Relaxed structures: Cr2Ag2SbS6

In Cr2Ag2SbS6, a fraction x of the Ag atoms was replaced by Cu. Every composition used one cell of 11 atoms with 2 of these sites, and the atoms and the lattice relaxed.

Cr2Ag2SbS6 (C2/m), spin-polarized, relaxed in r2SCAN (our DFT code):
{"group": "C2/m", "cell": {"a": 6.294, "b": 10.867, "c": 7.59, "beta": 105.72}, "sites": [["Ag", "4g", 0, 0.177, 0], ["Cr", "4h", 0, 0.3397, 0.5], ["S", "4i", 0.0864, 0.5, 0.318], ["S", "8j", 0.1227, 0.1801, 0.3215], ["Sb", "2c", 0, 0, 0.5]]}

Cr2Ag2SbS6 (C2/m), spin-polarized, relaxed in PBEsol (our DFT code):
{"group": "C2/m", "cell": {"a": 6.235, "b": 10.736, "c": 7.481, "beta": 105.86}, "sites": [["Ag", "4g", 0, 0.1797, 0], ["Cr", "4h", 0, 0.3402, 0.5], ["S", "4i", 0.0819, 0.5, 0.3181], ["S", "8j", 0.1259, 0.1829, 0.3224], ["Sb", "2c", 0, 0, 0.5]]}

Cr2CuAgSbS6 (C2), spin-polarized, relaxed in PBEsol (our DFT code):
{"group": "C2", "cell": {"a": 6.252, "b": 10.746, "c": 7.295, "beta": 106.81}, "sites": [["Ag", "2a", 0, 0.8197, 0], ["Cr", "2b", 0, 0.3408, 0.5], ["Cr", "2b", 0, 0.6594, 0.5], ["Cu", "2a", 0, 0.1772, 0], ["S", "4c", 0.0786, 0.5001, 0.313], ["S", "4c", 0.1196, 0.1829, 0.3064], ["S", "4c", 0.1254, 0.8171, 0.3268], ["Sb", "2b", 0, 0.0026, 0.5]]}

Cr2CuAgSbS6 (C2), spin-polarized, relaxed in r2SCAN+rVV10 (our DFT code):
{"group": "C2", "cell": {"a": 6.276, "b": 10.804, "c": 7.293, "beta": 105.14}, "sites": [["Ag", "2a", 0, 0.8242, 0], ["Cr", "2b", 0, 0.3402, 0.5], ["Cr", "2b", 0, 0.6597, 0.5], ["Cu", "2a", 0, 0.1739, 0], ["S", "4c", 0.0888, 0.5002, 0.3098], ["S", "4c", 0.1216, 0.1802, 0.3039], ["S", "4c", 0.1282, 0.8196, 0.3252], ["Sb", "2b", 0, 0.002, 0.5]]}

Cr2CuAgSbS6 (C2), spin-polarized, relaxed in HSE06 (VASP):
{"group": "C2", "cell": {"a": 6.296, "b": 10.879, "c": 7.426, "beta": 106.77}, "sites": [["Ag", "2a", 0, 0.8245, 0], ["Cr", "2b", 0, 0.3396, 0.5], ["Cr", "2b", 0, 0.6602, 0.5], ["Cu", "2a", 0, 0.1738, 0], ["S", "4c", 0.0856, 0.5002, 0.315], ["S", "4c", 0.1145, 0.1788, 0.3073], ["S", "4c", 0.1199, 0.821, 0.3259], ["Sb", "2b", 0, 0.0019, 0.5]]}

Cr2Cu2SbS6 (C2/m), spin-polarized, relaxed in PBEsol (our DFT code):
{"group": "C2/m", "cell": {"a": 6.257, "b": 10.762, "c": 7.076, "beta": 107.0}, "sites": [["Cr", "4h", 0, 0.3409, 0.5], ["Cu", "4g", 0, 0.1773, 0], ["S", "4i", 0.0782, 0.5, 0.3073], ["S", "8j", 0.1218, 0.183, 0.311], ["Sb", "2c", 0, 0, 0.5]]}

Cr2Cu2SbS6 (C2/m), spin-polarized, relaxed in r2SCAN+rVV10 (our DFT code):
{"group": "C2/m", "cell": {"a": 6.282, "b": 10.824, "c": 7.04, "beta": 104.87}, "sites": [["Cr", "4h", 0, 0.3405, 0.5], ["Cu", "4g", 0, 0.1747, 0], ["S", "4i", 0.0901, 0.5, 0.3037], ["S", "8j", 0.1261, 0.1805, 0.3083], ["Sb", "2c", 0, 0, 0.5]]}

Cr2Cu2SbS6 (C2/m), spin-polarized, relaxed in HSE06 (VASP):
{"group": "C2/m", "cell": {"a": 6.296, "b": 10.896, "c": 7.218, "beta": 107.27}, "sites": [["Cr", "4h", 0, 0.3399, 0.5], ["Cu", "4g", 0, 0.1742, 0], ["S", "4i", 0.0837, 0.5, 0.3096], ["S", "8j", 0.1152, 0.1791, 0.3111], ["Sb", "2c", 0, 0, 0.5]]}
